MgGaAlS3Se (Cm)

MgGaAlS3Se was modelled from HgGaAlS3Se (P1) by replacing Hg by Mg, then rearranging the Ga and Mg atoms into a pattern of space group Cm.

Method
HSE06: hybrid DFT (VASP), gave the structure
r2SCAN: meta-GGA DFT (VASP), relaxed for itself
MACE-MPA-0: machine-learned potential, relaxed for itself

Computing times, on virtual CPUs of a shared Intel Xeon server
Method | k-points | One run
HSE06 (VASP) | 3×3×3 | 6.1 min on 16 CPUs
r2SCAN (VASP) | 4×4×4 | 4.2 min on 2 CPUs
SCAN (VASP) | 4×4×4 | 9.8 min on 1 CPU
r2SCAN0 (VASP) | 3×3×2 | 2.8 min on 16 CPUs
HSE06+BSE (VASP) | 4×4×3 | 29 min on 16 CPUs
MACE-MPA-0 | n/a | under 1 s on 1 CPU
One run is the wall time to compute the 14-atom cell from scratch, at fixed geometry with those k-points, plus any analysis of its bands, orbitals and charges, which differs between methods. Semilocal runs correct the energies, forces and stresses of HSE06 (VASP) for a coarse k-mesh, and a single run's time leaves them out. The time of a method with +BSE in its name includes its semilocal bands and screening, but not the run whose gap it borrows.

The formation energy's elemental references include the S8 molecule. The HSE06 k-mesh is coarse, which can put its gap about 0.05 eV off.

Structure
The crystal is monoclinic, Cm (No. 8), with a = 10.475 Å, b = 7.811 Å, c = 7.878 Å, β = 90.9°. Its sites are Al 2a (0.4990, 0, 0.759), 2a (0.9984, 0, 0.244); S 2a (0.6305, 0, 0.995), 2a (0.1103, 0, 0.483), 4b (0.3822, 0.244, 0.761), 4b (0.3815, 0.257, 0.235); Ga 4b (0.2595, 0.254, 0.996); Mg 4b (0.2486, 0.246, 0.496); Se 2a (0.1201, 0, 0.984), 2a (0.6007, 0, 0.497).

Stability
At 0 K, MACE-MPA-0 finds no imaginary vibration in a supercell of 56 atoms. In HSE06 another ordering, of space group P1, lies 18 meV/atom lower.

Properties
Property | HSE06 | r2SCAN | MACE-MPA-0
Band gap (eV) | 3.30 | 2.72 | n/a
Formation energy (eV/atom) | −1.116 | −1.177 | −0.999
Volume per atom (Å³) | 23.02 | 22.88 | 23.57
Bulk modulus (GPa) | n/a | n/a | 40
Harmonic-mean electron mass (m_e) | n/a | 0.328 | n/a

In HSE06 the gap is nearly direct in this ordered cell. r2SCAN0 typically makes a semiconductor's gap 0.7 eV too wide. The hybrid r2SCAN0 in the program VASP disagrees on the band gap, giving 4.25 eV. Excitons were added by the Bethe-Salpeter equation (HSE06+BSE, in VASP), on r2SCAN bands moved rigidly to the gap of HSE06. The equation's k-mesh and limited bands can put its refractive index 5% off, or 10% near the absorption edge. HSE06's gap is often 1 to 3 eV too narrow in a wide-gap crystal, and about 1 eV in a thin film, which puts the excitons too low by as much, and an index up to 15% too high. In HSE06+BSE, the mean refractive index at 589 nm is 2.49.